Relaxed structures: Au4Si

Films of Au4Si were cut with (100) or (110) faces. Each has the bulk's composition, and bare surfaces. The in-plane lattice was held at the bulk's, and all atoms relaxed.

Au4Si (C2221), relaxed in r2SCAN:
{"group": "C222_1", "cell": {"a": 5.971, "b": 7.818, "c": 7.856}, "sites": [["Au", "8c", 0.2139, 0.1802, 0.5073], ["Au", "8c", 0.2272, 0.0004, 0.8219], ["Si", "4b", 0, 0.2739, 0.25]]}

Au4Si (C2221), relaxed in PBEsol:
{"group": "C222_1", "cell": {"a": 5.865, "b": 7.776, "c": 7.83}, "sites": [["Au", "8c", 0.2047, 0.1791, 0.5097], ["Au", "8c", 0.2251, 0.0004, 0.1761], ["Si", "4b", 0, 0.2766, 0.25]]}

The (100) surface of Au4Si (C2221), 11.7 Å film, relaxed in r2SCAN:
40
Lattice="7.8557 0 0 0 7.8168 0 0 0 24.4386" pbc="T T F"
Au 2.549 3.881 6.597
Au 5.307 3.936 6.597
Au 7.722 2.561 6.659
Au 0.134 5.256 6.659
Si 1.762 2.074 7.987
Si 6.094 5.743 7.987
Au 5.308 0.037 8.771
Au 2.548 7.78 8.771
Au 4.06 2.519 8.868
Au 3.795 5.298 8.868
Au 7.682 1.377 9.346
Au 0.174 6.44 9.346
Au 1.471 3.715 9.812
Au 6.385 4.102 9.812
Si 5.561 1.931 10.734
Si 2.295 5.885 10.734
Au 1.413 0.113 11.806
Au 6.443 7.704 11.806
Au 7.783 2.503 12.07
Au 0.072 5.314 12.07
Au 3.856 1.406 12.368
Au 4 6.411 12.368
Au 5.34 3.796 12.632
Au 2.515 4.021 12.632
Si 1.633 1.977 13.705
Si 6.223 5.84 13.705
Au 5.399 0.194 14.627
Au 2.457 7.623 14.627
Au 3.754 2.531 15.093
Au 4.102 5.285 15.093
Au 0.133 1.389 15.571
Au 7.723 6.427 15.571
Au 1.38 3.871 15.668
Au 6.476 3.946 15.668
Si 5.69 1.834 16.452
Si 2.166 5.983 16.452
Au 6.477 0.027 17.842
Au 3.794 1.347 17.78
Au 4.062 6.47 17.78
Au 1.379 7.79 17.842

The (100) surface of Au4Si (C2221), 11.7 Å film, relaxed in PBEsol:
40
Lattice="7.8298 0 0 0 7.7757 0 0 0 24.4386" pbc="T T F"
Au 2.541 3.892 6.679
Au 5.289 3.883 6.679
Au 7.68 2.559 6.768
Au 0.15 5.217 6.768
Si 1.774 2.072 8.041
Si 6.055 5.704 8.041
Au 5.283 0.021 8.89
Au 4.057 2.51 8.892
Au 3.773 5.266 8.892
Au 2.547 7.755 8.89
Au 7.668 1.363 9.381
Au 0.162 6.413 9.381
Au 1.458 3.701 9.861
Au 6.372 4.074 9.861
Si 5.537 1.923 10.761
Si 2.293 5.852 10.761
Au 1.398 0.128 11.787
Au 6.431 7.648 11.787
Au 7.747 2.497 12.064
Au 0.083 5.279 12.064
Au 3.832 1.391 12.375
Au 3.998 6.385 12.375
Au 5.313 3.76 12.651
Au 2.516 4.016 12.651
Si 1.622 1.965 13.678
Si 6.208 5.811 13.678
Au 5.372 0.186 14.578
Au 2.457 7.589 14.578
Au 3.753 2.525 15.057
Au 4.077 5.251 15.057
Au 0.142 1.378 15.547
Au 1.368 3.867 15.549
Au 6.462 3.909 15.549
Au 7.688 6.397 15.547
Si 5.689 1.816 16.398
Si 2.141 5.959 16.398
Au 3.765 1.329 17.671
Au 4.065 6.446 17.671
Au 1.374 0.004 17.759
Au 6.456 7.771 17.759

The (110) surface of Au4Si (C2221), 14.0 Å film, relaxed in r2SCAN:
30
Lattice="7.8557 0 0 0 4.9184 0 0 0 25.9582" pbc="T T F"
Au 0.111 1.205 6.552
Au 5.438 2.132 7.099
Au 2.672 2.389 7.072
Si 2.007 4.856 7.286
Au 7.77 3.582 7.777
Au 4.237 4.582 8.072
Si 5.795 2.965 9.395
Au 6.406 0.493 9.594
Au 1.412 0.182 9.664
Au 3.76 1.689 10.11
Au 0.024 2.612 10.725
Au 5.19 3.521 11.788
Si 2.066 1.107 11.927
Au 2.42 3.528 11.925
Au 7.648 0.082 12.278
Au 3.72 0.403 13.681
Au 6.347 1.875 14.033
Si 5.993 4.297 14.032
Au 1.262 1.883 14.17
Au 3.952 2.791 15.233
Au 7.688 3.715 15.848
Au 5.339 0.303 16.294
Au 2.478 4.911 16.364
Si 1.867 2.439 16.563
Au 0.309 0.822 17.886
Au 3.842 1.822 18.181
Si 5.935 0.548 18.673
Au 6.599 3.014 18.886
Au 1.51 3.271 18.859
Au 4.039 4.199 19.406

The (110) surface of Au4Si (C2221), 14.0 Å film, relaxed in PBEsol:
30
Lattice="7.8298 0 0 0 4.8698 0 0 0 25.9582" pbc="T T F"
Au 0.073 1.068 6.69
Au 5.4 2.038 7.205
Au 2.654 2.243 7.216
Si 1.996 4.674 7.315
Au 7.755 3.422 7.9
Au 4.212 4.484 8.155
Si 5.778 2.928 9.472
Au 6.41 0.478 9.618
Au 1.412 0.121 9.705
Au 3.711 1.69 10.082
Au 0.04 2.559 10.8
Au 5.166 3.487 11.812
Si 2.089 1.072 11.915
Au 2.429 3.475 11.991
Au 7.641 0.061 12.28
Au 3.726 0.42 13.678
Au 6.344 1.876 13.967
Si 6.004 4.279 14.044
Au 1.251 1.863 14.146
Au 3.955 2.792 15.158
Au 7.626 3.66 15.876
Au 2.495 0.003 16.34
Au 5.327 0.36 16.253
Si 1.863 2.422 16.487
Au 0.297 0.866 17.804
Au 3.841 1.928 18.058
Si 5.911 0.676 18.643
Au 6.569 3.108 18.742
Au 1.485 3.312 18.753
Au 3.987 4.282 19.268
